Orthorhombic TaRhCu2 from first principles

This crystal was derived from TaNiCu2 (Pmmn) by replacing Ni by Rh.

Method
Structure relaxed by r2SCAN in the program VASP. Relaxed separately: the machine-learned potential SevenNet-l3i5.

Computing times, on virtual CPUs of a shared Intel Xeon server
Method | k-points | One run
r2SCAN (VASP) | 9×7×8 | 3 min on 8 CPUs
SevenNet-l3i5 | n/a | under 1 s on 1 CPU
One run is the wall time to compute the 8-atom cell from scratch, at fixed geometry with those k-points, plus any analysis of its bands, orbitals and charges, which differs between methods.

The density of states is a broadened average over interpolated bands, and can be 20% or more from the value at the Fermi level itself.

Structure
The crystal is orthorhombic (Pmmn). Its primitive cell in extended XYZ format, in Å:
8
Lattice="4.4618 0 0 0 5.1686 0 0 0 4.7491" pbc="T T T"
Rh 2.231 0 0.72
Rh 0 2.584 4.029
Cu 2.231 3.889 3.033
Cu 0 3.864 1.716
Cu 2.231 1.279 3.033
Cu 0 1.305 1.716
Ta 2.231 2.584 0.658
Ta 0 0 4.092

Stability
At 0 K, SevenNet-l3i5 finds no imaginary vibration in a supercell of 64 atoms.

Properties
Property | Method and value
Formation energy (eV/atom) | r2SCAN gives −0.214, SevenNet-l3i5 gives −0.255
Volume per atom (Å³) | r2SCAN gives 13.69, SevenNet-l3i5 gives 13.83
Bulk modulus (GPa) | SevenNet-l3i5 gives 186
Density of states at E_F (states/eV per atom) | r2SCAN gives 0.47

It has no band gap in r2SCAN, and the states at the Fermi level are mainly Ta d, Cu d and Rh d.